Crystal record: Cs12BiSb3 (Pm-3m)

Cs12BiSb3 was built from Cs3Sb (Fm-3m) by replacing 25% of the Sb by Bi in an ordered pattern.

Method
PBE: plane-wave DFT (VASP), gave the structure
PET-OMAD-S+D3(BJ): machine-learned potential, relaxed for itself
LAK: meta-GGA DFT (VASP), relaxed for itself

Computing times, on virtual CPUs of a shared server
Method | k-points | One run
PBE (VASP) | 3×3×3 | 3.3 min on 2 CPUs
LAK (VASP) | 3×3×3 | 2.5 min on 8 CPUs
PET-OMAD-S+D3(BJ) | n/a | under 1 s on 1 CPU
One run is the wall time to compute the 16-atom cell from scratch, at fixed geometry with those k-points, plus any analysis of its bands, orbitals and charges, which differs between methods.

A machine-learned potential finds that this structure, once disturbed, distorts and gains at least 8 meV per atom. Spin-orbit coupling is left out of the properties listed below, though the crystal holds Bi.

Structure
{"space_group": "Pm-3m (No. 221)", "abc_angstrom": [9.392, 9.392, 9.392], "angles": [90, 90, 90], "sites": [["Bi", "1a", 0, 0, 0], ["Sb", "3c", 0, 0.5, 0.5], ["Cs", "8g", 0.2516, 0.2516, 0.2516], ["Cs", "1b", 0.5, 0.5, 0.5], ["Cs", "3d", 0, 0, 0.5]]}

Stability
At 0 K, PET-OMAD-S+D3(BJ) finds it unstable against strain.

Properties
Band gap (eV): PBE gives 0.48, LAK gives 0.91
Formation energy (eV/atom): PBE gives −0.338, PET-OMAD-S+D3(BJ) gives −0.478
Volume per atom (Å³): PBE gives 51.77, PET-OMAD-S+D3(BJ) gives 42.35, LAK gives 51.28
Harmonic-mean electron mass (m_e): PBE gives 0.135

In PBE the gap is direct in this ordered cell; the valence edge is mainly Bi p and Sb p; the conduction edge is mainly Cs s and Sb s.